Crystal record: CaHgZn2Te4 (I-4)

CaHgZn2Te4 was built from MgHgZn2Te4 (I-4; itself made from HgTe by substitution) by replacing Mg by Ca.

How was it computed?
We optimised the atoms and lattice with plane-wave r2SCAN in our DFT code, keeping the symmetry. For comparison we relaxed it with the hybrid HSE06 (VASP).

Computing times, on virtual CPUs of a shared Intel Xeon server
Method | k-points | One run
r2SCAN (our DFT code) | 5×5×5 | 2.4 min on 1 CPU
r2SCAN+SOC (our DFT code) | 5×5×5 | 3.5 min on 2 CPUs
DD-r2SCANH (VASP) | 3×3×3 | not given
HSE06 (VASP) | 3×3×3 | not given
One run is the wall time to compute the 8-atom cell from scratch, at fixed geometry with those k-points, plus any analysis of its bands, orbitals and charges, which differs between methods. One run of DD-r2SCANH (VASP) leaves out the run for its permittivity. Semilocal runs correct the energies, forces and stresses of HSE06 (VASP) for a coarse k-mesh, and a single run's time leaves them out.

Spin-orbit coupling is left out of the properties listed below, though the crystal holds Hg and Te. For the thermal conductivity, force constants were fitted to randomly displaced supercells, with k-meshes of their own, for the phonons' Boltzmann equation with three-phonon, four-phonon and isotope scattering. The crystal is perfect, ordered and at its 0 K volume, and conduction and scattering by electrons are left out. With r2SCAN or PBEsol, half of about 90 measured crystals came within a fifth and nine in ten within a factor of 2, not counting the softest and most anharmonic, for which no value is given. Heat that tunnels between modes is added, by Wigner's formula. A random alloy can conduct several times less than an ordered one, and tens of times less if its masses differ widely. A learned potential lacks long-range dipole forces, and is typically 10 to 25% from DFT. The HSE06 k-mesh is coarse, which can put its gap about 0.05 eV off.

What does the calculation predict?
Property | r2SCAN | HSE06
Band gap (eV) | 1.10 | 1.54
Formation energy (eV/atom) | −0.699 | −0.730
Volume per atom (Å³) | 33.78 | 34.05
Mean lattice thermal conductivity at 300 K (W/(m K)) | 0.79 | n/a

In r2SCAN the gap is direct; the valence edge is mainly Te p; the conduction edge is mainly Hg s, Zn s and Te s. Local-orbital rev-vdW-DF2 in the program CP2K disagrees on the band gap, giving 0.63 eV.

What is known of its stability?
At 0 K, r2SCAN finds no imaginary vibration at the zone centre.

Where are the atoms?
The crystal is tetragonal, I-4 (No. 82), with a = 6.566 Å, c = 12.537 Å. Its sites are Ca 2d (1/2, 0, 1/4); Zn 2a (0, 0, 0), 2c (0, 1/2, 1/4); Te 8g (0.211, 0.261, 0.1201); Hg 2b (0, 0, 1/2).